Relaxed structures: CaZnO2

One point defect at a time was put into CaZnO2: O vacancy (site 1 of 6); O vacancy (site 5 of 6). The perfect cell has 36 atoms. Its lattice was held, and the atoms relaxed.

CaZnO2 (P3m1), relaxed in PBEsol (VASP):
{"group": "P3m1", "cell": {"a": 3.225, "c": 15.329}, "sites": [["Ca", "1b", "1/3", "2/3", 0.66], ["Ca", "1c", "2/3", "1/3", 0.3282], ["Ca", "1c", "2/3", "1/3", 0.8448], ["O", "1a", 0, 0, 0.2382], ["O", "1a", 0, 0, 0.7524], ["O", "1b", "1/3", "2/3", 0.4182], ["O", "1b", "1/3", "2/3", 0.9347], ["O", "1c", "2/3", "1/3", 0.0864], ["O", "1c", "2/3", "1/3", 0.5701], ["Zn", "1a", 0, 0, 0.0105], ["Zn", "1a", 0, 0, 0.4941], ["Zn", "1b", "1/3", "2/3", 0.1623]]}

A neutral O vacancy (site 1 of 6) in CaZnO2 (P3m1), 36-atom cell, relaxed in PBEsol (VASP):
{"group": "P31m", "cell": {"a": 5.587, "c": 15.329}, "sites": [["Ca", "1a", 0, 0, 0.3402], ["Ca", "2b", "1/3", "2/3", 0.3412], ["Ca", "3c", 0, 0.6591, 0.1562], ["Ca", "3c", 0, 0.6661, 0.6719], ["O", "1a", 0, 0, 0.5809], ["O", "2b", "1/3", "2/3", 0.068], ["O", "2b", "1/3", "2/3", 0.5808], ["O", "3c", 0, 0.3314, 0.7606], ["O", "3c", 0, 0.3321, 0.2473], ["O", "3c", 0, 0.6589, 0.9124], ["O", "3c", 0, 0.6668, 0.4293], ["Zn", "1a", 0, 0, 0.8365], ["Zn", "2b", "1/3", "2/3", 0.8379], ["Zn", "3c", 0, 0.3208, 0.9896], ["Zn", "3c", 0, 0.3329, 0.5064]]}

A neutral O vacancy (site 5 of 6) in CaZnO2 (P3m1), 36-atom cell, relaxed in PBEsol (VASP):
{"group": "P31m", "cell": {"a": 5.587, "c": 15.329}, "sites": [["Ca", "3c", 0, 0.3339, 0.1551], ["Ca", "3c", 0, 0.3411, 0.6708], ["Ca", "3c", 0, 0.667, 0.3396], ["O", "1a", 0, 0, 0.2484], ["O", "2b", "1/3", "2/3", 0.2486], ["O", "2b", "1/3", "2/3", 0.7591], ["O", "3c", 0, 0.334, 0.4306], ["O", "3c", 0, 0.3411, 0.9146], ["O", "3c", 0, 0.6685, 0.0664], ["O", "3c", 0, 0.6689, 0.5822], ["Zn", "1a", 0, 0, 0.506], ["Zn", "1a", 0, 0, 0.9906], ["Zn", "2b", "1/3", "2/3", 0.5046], ["Zn", "2b", "1/3", "2/3", 0.9892], ["Zn", "3c", 0, 0.6791, 0.8375]]}
